Relaxed structures: SnGeTe2

Biaxial strain was applied to SnGeTe2 in the (0001) plane. Positive strain is tensile. Indices refer to the conventional cell of the ordered crystal (R3m). On the cubic axes of the simpler crystal in which Sn and Ge aren't told apart, (0001) is of the type {111}. The atoms and the rest of the lattice relaxed, so that the only stress is the imposed one.

SnGeTe2 (R3m), -2% biaxial strain in the (0001) plane, relaxed in PBEsol (VASP):
{"group": "R3m", "cell": {"a": 4.209, "c": 43.936}, "sites": [["Ge", "3a", 0, 0, 0.0025], ["Ge", "3a", 0, 0, 0.7466], ["Sn", "3a", 0, 0, 0.2526], ["Sn", "3a", 0, 0, 0.4968], ["Te", "3a", 0, 0, 0.114], ["Te", "3a", 0, 0, 0.37], ["Te", "3a", 0, 0, 0.6262], ["Te", "3a", 0, 0, 0.8703]]}

SnGeTe2 (R3m), -1% biaxial strain in the (0001) plane, relaxed in PBEsol (VASP):
{"group": "R3m", "cell": {"a": 4.252, "c": 43.466}, "sites": [["Ge", "3a", 0, 0, 0.0026], ["Ge", "3a", 0, 0, 0.7468], ["Sn", "3a", 0, 0, 0.2527], ["Sn", "3a", 0, 0, 0.4969], ["Te", "3a", 0, 0, 0.1141], ["Te", "3a", 0, 0, 0.3699], ["Te", "3a", 0, 0, 0.626], ["Te", "3a", 0, 0, 0.8701]]}

SnGeTe2 (R3m), +1% biaxial strain in the (0001) plane, relaxed in PBEsol (VASP):
{"group": "R3m", "cell": {"a": 4.338, "c": 42.573}, "sites": [["Ge", "3a", 0, 0, 0.0024], ["Ge", "3a", 0, 0, 0.7468], ["Sn", "3a", 0, 0, 0.2524], ["Sn", "3a", 0, 0, 0.4967], ["Te", "3a", 0, 0, 0.1144], ["Te", "3a", 0, 0, 0.37], ["Te", "3a", 0, 0, 0.626], ["Te", "3a", 0, 0, 0.8703]]}

SnGeTe2 (R3m), +2% biaxial strain in the (0001) plane, relaxed in PBEsol (VASP):
{"group": "R3m", "cell": {"a": 4.381, "c": 42.135}, "sites": [["Ge", "3a", 0, 0, 0.2533], ["Ge", "3a", 0, 0, 0.9977], ["Sn", "3a", 0, 0, 0.5033], ["Sn", "3a", 0, 0, 0.7477], ["Te", "3a", 0, 0, 0.1297], ["Te", "3a", 0, 0, 0.374], ["Te", "3a", 0, 0, 0.6299], ["Te", "3a", 0, 0, 0.8855]]}

SnGeTe2 (R3m), +2% biaxial strain in the (0001) plane, other dimensions held, relaxed in PBEsol (VASP):
{"group": "R3m", "cell": {"a": 4.381, "c": 43.019}, "sites": [["Ge", "3a", 0, 0, 0.2527], ["Ge", "3a", 0, 0, 0.9972], ["Sn", "3a", 0, 0, 0.5027], ["Sn", "3a", 0, 0, 0.7471], ["Te", "3a", 0, 0, 0.1302], ["Te", "3a", 0, 0, 0.3746], ["Te", "3a", 0, 0, 0.6305], ["Te", "3a", 0, 0, 0.886]]}
